Relaxed structures: SrFeB

Films of SrFeB with (100) faces were cut to different thicknesses. Each has the bulk's composition, and bare surfaces. Indices refer to the conventional cell of the ordered crystal (P4/nmm). The in-plane lattice was held at the bulk's, and all atoms relaxed.

The (100) surface of SrFeB (P4/nmm), 3.7 Å film, spin-polarized, relaxed in PBEsol:
6
Lattice="3.6929 0 0 0 8.6609 0 0 0 14.8464" pbc="T T F"
Fe 0 0.01 6.539
B 1.846 8.07 6.538
Sr 1.846 2.337 6.724
Sr 0 6.324 8.122
B 0 0.591 8.308
Fe 1.846 8.651 8.308

The (100) surface of SrFeB (P4/nmm), 5.5 Å film, spin-polarized, relaxed in PBEsol:
9
Lattice="3.6929 0 0 0 8.6609 0 0 0 16.6927" pbc="T T F"
Sr 1.846 2.314 6.384
B 1.846 7.969 6.645
Fe 0 8.587 6.679
Fe 1.846 0.191 8.346
B 0 0.939 8.346
Sr 0 6.183 8.346
B 1.846 7.969 10.047
Fe 0 8.587 10.014
Sr 1.846 2.314 10.309

The (100) surface of SrFeB (P4/nmm), 7.4 Å film, spin-polarized, relaxed in PBEsol:
12
Lattice="3.6929 0 0 0 8.6609 0 0 0 18.5391" pbc="T T F"
Sr 1.846 2.28 6.398
B 1.846 8.033 6.691
Fe 0 8.63 6.722
Sr 0 6.167 8.185
B 0 0.889 8.393
Fe 1.846 0.127 8.454
B 1.846 7.772 10.146
Fe 0 8.534 10.085
Sr 1.846 2.494 10.354
Fe 1.846 0.031 11.817
B 0 0.628 11.848
Sr 0 6.381 12.142

The (100) surface of SrFeB (P4/nmm), 9.2 Å film, spin-polarized, relaxed in PBEsol:
15
Lattice="3.6929 0 0 0 8.6609 0 0 0 20.3854" pbc="T T F"
Sr 1.846 2.243 6.342
B 1.846 8.038 6.683
Fe 0 8.628 6.7
Sr 0 6.207 8.2
B 0 0.809 8.414
Fe 1.846 0.092 8.467
Sr 1.846 2.55 10.193
B 1.846 7.838 10.193
Fe 0 8.613 10.193
Fe 1.846 0.092 11.918
B 0 0.809 11.971
Sr 0 6.207 12.186
B 1.846 8.038 13.702
Fe 0 8.628 13.685
Sr 1.846 2.243 14.043
